Crystal record: HfTaMo2Si4 (Pmmm)

This crystal was derived from HfTaTi2Si4 (Pmm2; itself made from TiSi by substitution) by replacing Ti by V, then replacing V by Mo.

We optimised the atoms and lattice with plane-wave PBE in VASP, keeping the symmetry.

Computing times, on virtual CPUs of a shared server
Method | k-points | One run
PBE (VASP) | 11×5×9 | 3 min on 2 CPUs
TPSS (VASP) | 11×5×9 | 2.8 min on 8 CPUs
One run is the wall time to compute the 8-atom cell from scratch, at fixed geometry with those k-points, plus any analysis of its bands, orbitals and charges, which differs between methods.

A machine-learned potential finds that this structure, once disturbed, distorts and gains at least 207 meV per atom. The density of states is a broadened average over interpolated bands, and can be 20% or more from the value at the Fermi level itself.

The crystal is orthorhombic (Pmmm). Its primitive cell in POSCAR format:
HfTaMo2Si4
1.0
3.3797 0 0
0 7.9358 0
0 0 4.6343
Si Mo Hf Ta
4 2 1 1
Direct
0 0.752 0.5508
0 0.248 0.5508
0.5 0.2438 0.0508
0.5 0.7562 0.0508
0.5 0.5 0.5508
0.5 0 0.5508
0 0.5 0.0508
0 0 0.0508

Formation energy (eV/atom): PBE gives −0.200
Volume per atom (Å³): PBE gives 15.54
Density of states at E_F (states/eV per atom): PBE gives 0.58

It has no band gap in PBE, and the states at the Fermi level are mainly Mo d. All-electron PW91 in the program Elk has no result, as it failed a test of convergence. The machine-learned potential SevenNet-l3i5 has no result, as it relaxes the parent to another structure.